Computed properties of InB7P6As2 (P3m1)

This crystal was built from AlB7P6As2 (P3m1; itself made from BP by substitution) by replacing Al by In.

We optimised the atoms and lattice with plane-wave r2SCAN in VASP, keeping the symmetry. For comparison we relaxed it with PBEsol (VASP).

Computing times, on virtual CPUs of a shared Intel Xeon server
Method | k-points | One run
r2SCAN (VASP) | 11×11×2 | 4.6 min on 4 CPUs
PBEsol (VASP) | 11×11×2 | 4.7 min on 2 CPUs
HSE06 (VASP) | 10×10×2 | 19 min on 16 CPUs
RPA@r2SCAN (VASP) | n/a | 3.1 h on 16 CPUs
One run is the wall time to compute the 16-atom cell from scratch, at fixed geometry with those k-points, plus any analysis of its bands, orbitals and charges, which differs between methods. HSE06 (VASP) takes its exact exchange from every second k-point along each axis. The RPA's time for a cell covers about twenty starts of its program, on the primitive cell and several k-meshes, which count as one run.

An atom moved by 1.0 Å as the cell relaxed, so its bonds may not be those that it was built with. A machine-learned potential finds that this structure, once disturbed, distorts and gains at least 16 meV per atom. The formation energy's elemental references include orthorhombic P. The density of states is a broadened average over interpolated bands, and can be 20% or more from the value at the Fermi level itself.

The crystal is trigonal, P3m1 (No. 156), with a = 3.190 Å, c = 25.035 Å. Its sites are B 1c (2/3, 1/3, 0.1838), 1c (2/3, 1/3, 0.3944), 1b (1/3, 2/3, 0.2887), 1c (2/3, 1/3, 0.6058), 1b (1/3, 2/3, 0.5001), 1c (2/3, 1/3, 0.8171), 1b (1/3, 2/3, 0.7114); In 1b (1/3, 2/3, 0.0402); P 1c (2/3, 1/3, 0.2617), 1c (2/3, 1/3, 0.4734), 1b (1/3, 2/3, 0.3676), 1c (2/3, 1/3, 0.6849), 1b (1/3, 2/3, 0.5791), 1b (1/3, 2/3, 0.7907); As 1b (1/3, 2/3, 0.1514), 1c (2/3, 1/3, 0.8997).

At 0 K, the machine-learned potential MACE-MPA-0 finds it unstable, with imaginary vibration in a supercell of 64 atoms (down to 167i cm⁻¹). The RPA's numerical error is about 5 meV per atom in a crystal with a clear gap and 15 in one without, or at times three times that, so it doesn't resolve smaller differences. In RPA@r2SCAN (VASP), at the r2SCAN geometry, this crystal's formation energy from the elements is −0.326 eV/atom.

Formation energy (eV/atom): r2SCAN gives −0.315, PBEsol gives −0.264
Volume per atom (Å³): r2SCAN gives 13.79, PBEsol gives 13.56
Density of states within 0.4 eV of E_F (states/eV per atom): r2SCAN gives 0.11, PBEsol gives 0.12

It has no band gap in r2SCAN. It has none in HSE06 either.